Relaxed structures: Ta5NbN6

Films of Ta5NbN6 with (10-10) faces were cut to different thicknesses. Each has the bulk's composition, and bare surfaces. The in-plane lattice was held at the bulk's, and all atoms relaxed.

Ta5NbN6 (P-62m), relaxed in r2SCAN (VASP):
{"group": "P-62m", "cell": {"a": 5.211, "c": 5.823}, "sites": [["N", "3f", 0, 0.3921, 0], ["N", "3g", 0, 0.3945, 0.5], ["Nb", "1b", 0, 0, 0.5], ["Ta", "1a", 0, 0, 0], ["Ta", "4h", "1/3", "2/3", 0.2509]]}

The (10-10) surface of Ta5NbN6 (P-62m), 4.5 Å film, relaxed in r2SCAN (VASP):
12
Lattice="5.2114 0 0 0 5.8226 0 0 0 16.5473" pbc="T T F"
N 3.75 2.911 6.544
N 3.731 0 6.567
Ta 5.045 1.456 6.896
Ta 5.045 4.367 6.896
N 0.626 0 8.274
Ta 2.652 0 8.274
N 0.614 2.911 8.274
Nb 2.657 2.911 8.274
Ta 5.045 1.456 9.651
Ta 5.045 4.367 9.651
N 3.731 0 9.981
N 3.75 2.911 10.003

The (10-10) surface of Ta5NbN6 (P-62m), 9.0 Å film, relaxed in r2SCAN (VASP):
24
Lattice="5.2114 0 0 0 5.8226 0 0 0 21.0367" pbc="T T F"
N 3.857 0 6.422
N 3.874 2.911 6.397
Ta 5.029 1.46 6.937
Ta 5.029 4.363 6.937
Ta 2.61 0 8.124
Nb 2.611 2.911 8.133
N 0.585 2.911 8.345
N 0.596 0 8.353
Ta 5.186 1.46 9.814
Ta 5.186 4.362 9.814
N 3.559 0 9.951
N 3.569 2.911 9.967
N 0.954 0 11.086
N 0.964 2.911 11.069
Ta 2.58 1.46 11.222
Ta 2.58 4.362 11.222
N 3.202 0 12.684
N 3.191 2.911 12.691
Ta 0.005 0 12.913
Nb 0.005 2.911 12.904
Ta 2.423 1.46 14.1
Ta 2.423 4.363 14.1
N 1.252 0 14.615
N 1.268 2.911 14.639

The (10-10) surface of Ta5NbN6 (P-62m), 13.5 Å film, relaxed in r2SCAN (VASP):
36
Lattice="5.2114 0 0 0 5.8226 0 0 0 25.5261" pbc="T T F"
N 3.84 0 6.421
N 3.856 2.911 6.399
Ta 5.025 1.46 6.917
Ta 5.025 4.363 6.917
Ta 2.618 0 8.13
Nb 2.617 2.911 8.14
N 0.599 0 8.322
N 0.587 2.911 8.316
Ta 5.209 1.46 9.785
Ta 5.209 4.363 9.785
N 3.579 0 9.967
N 3.589 2.911 9.984
N 1.015 0 11.012
N 1.021 2.911 11.002
Ta 2.595 1.461 11.25
Ta 2.595 4.361 11.25
N 3.156 0 12.763
Ta 5.195 0 12.763
N 3.145 2.911 12.763
Nb 5.196 2.911 12.763
Ta 2.595 1.461 14.276
Ta 2.595 4.361 14.276
N 1.015 0 14.514
N 1.021 2.911 14.524
N 3.589 2.911 15.542
N 3.579 0 15.559
Ta 5.209 1.46 15.741
Ta 5.209 4.363 15.741
N 0.599 0 17.204
N 0.587 2.911 17.21
Ta 2.618 0 17.396
Nb 2.617 2.911 17.386
Ta 5.025 1.46 18.609
Ta 5.025 4.363 18.609
N 3.84 0 19.105
N 3.856 2.911 19.127
